Relaxed structures: SrPuO4

One point defect at a time was put into SrPuO4: O vacancy (10-fold site); Pu-on-Sr antisite. The perfect cell has 24 atoms. In each cell the atoms and the lattice relaxed.

A neutral O vacancy (10-fold site) in SrPuO4 (R-3m), 24-atom cell, spin-polarized, relaxed in PBEsol:
{"group": "R3m", "cell": {"a": 7.958, "c": 17.875}, "sites": [["O", "3a", 0, 0, 0.3863], ["O", "3a", 0, 0, 0.6031], ["O", "3a", 0, 0, 0.8591], ["O", "9b", 0.0016, 0.5008, 0.3938], ["O", "9b", 0.0119, 0.506, 0.6122], ["O", "9b", 0.0124, 0.5062, 0.1471], ["O", "9b", 0.0723, 0.5362, 0.8498], ["Pu", "3a", 0, 0, 0.4944], ["Pu", "9b", 0.015, 0.5075, 0.5029], ["Sr", "3a", 0, 0, 0.002], ["Sr", "9b", 0.0008, 0.5004, 0.9991]]}

A neutral Pu-on-Sr antisite in SrPuO4 (R-3m), 24-atom cell, spin-polarized, relaxed in PBEsol:
{"group": "R-3m", "cell": {"a": 7.658, "c": 18.33}, "sites": [["O", "6c", 0, 0, 0.1297], ["O", "6c", 0, 0, 0.3949], ["O", "18h", 0.0121, 0.5061, 0.8627], ["O", "18h", 0.0261, 0.513, 0.6157], ["Pu", "3a", 0, 0, 0], ["Pu", "3b", 0, 0, 0.5], ["Pu", "9d", 0, 0.5, 0.5], ["Sr", "9e", 0, 0.5, 0]]}
